Computed properties of BaSr2O3 (C2/m)

BaSr2O3 was built from BaSr2O3 (Immm) by rearranging the Sr and Ba atoms into a pattern of space group C2/m.

How was it computed?
The geometry is from HSE06 (our DFT code, 420 eV cutoff) under symmetry constraints. Single-point runs followed with the hybrid RS-DDH+SOC (our DFT code). Values from r2SCAN (our DFT code) follow a separate relaxation.

Computing times, on virtual CPUs of a shared AMD EPYC server
Method | k-points | One run
HSE06 (our DFT code) | 4×4×4 | 59 s on 2 CPUs
r2SCAN (our DFT code) | 4×4×4 | 54 s on 1 CPU
r2SCAN+D4 (our DFT code) | 4×4×4 | 30 s on 1 CPU
RS-DDH+SOC (our DFT code) | 3×2×3 | 2.9 min on 2 CPUs
HSE06+BSE (VASP) | 5×4×5 | not given
One run is the wall time to compute the 12-atom cell from scratch, at fixed geometry with those k-points, plus any analysis of its bands, orbitals and charges, which differs between methods. One run of RS-DDH+SOC (our DFT code) leaves out the run for its permittivity. The time of a method with +BSE in its name includes its semilocal bands and screening, but not the run whose gap it borrows.

RS-DDH is a range-separated dielectric-dependent hybrid on PBE, with a quarter of exact exchange within the Thomas-Fermi range and a share 1/ε∞ beyond it. By the cell's electronic permittivity in r2SCAN, 1/ε∞ is 27.2%.

Where are the atoms?
The crystal is monoclinic (C2/m). Its primitive cell in extended XYZ format, in Å:
12
Lattice="3.7358 5.2818 0 3.7364 -5.2822 0 -1.8679 -2.6409 -5.605" pbc="T T T"
O 3.655 -2.676 0
O 3.817 2.676 0
O 3.706 -2.574 -3.801
O 0.031 -2.708 -3.801
O 5.574 0.067 -1.804
O 1.899 -0.067 -1.804
Sr 1.868 -2.641 -1.837
Sr 3.736 0 -3.768
Sr 0 0 0
Sr 3.736 0 0
Ba 1.868 2.641 -1.874
Ba 0 0 -3.731

Ba has 6 O at 2.70 to 2.71 Å; Sr has 6 O at 2.56 to 2.69 Å.

What does the calculation predict?
Property | HSE06 | r2SCAN | RS-DDH+SOC
Band gap (eV) | 4.22 | 3.24 | 5.07
Formation energy (eV/atom) | −2.671 | −2.884 | n/a
Volume per atom (Å³) | 18.43 | 18.52 | n/a

In HSE06 the gap is nearly direct in this ordered cell. Excitons were added by the Bethe-Salpeter equation (HSE06+BSE, in VASP), on r2SCAN bands moved rigidly to the gap of HSE06. The equation's k-mesh and limited bands can put its refractive index 5% off, or 10% near the absorption edge. HSE06's gap is often 1 to 3 eV too narrow in a wide-gap crystal, and about 1 eV in a thin film, which puts the excitons too low by as much, and an index up to 15% too high. In HSE06+BSE, the mean refractive index at 589 nm is 1.99.

What is known of its stability?
At 0 K, PBEsol in our DFT code finds no imaginary vibration at the zone centre.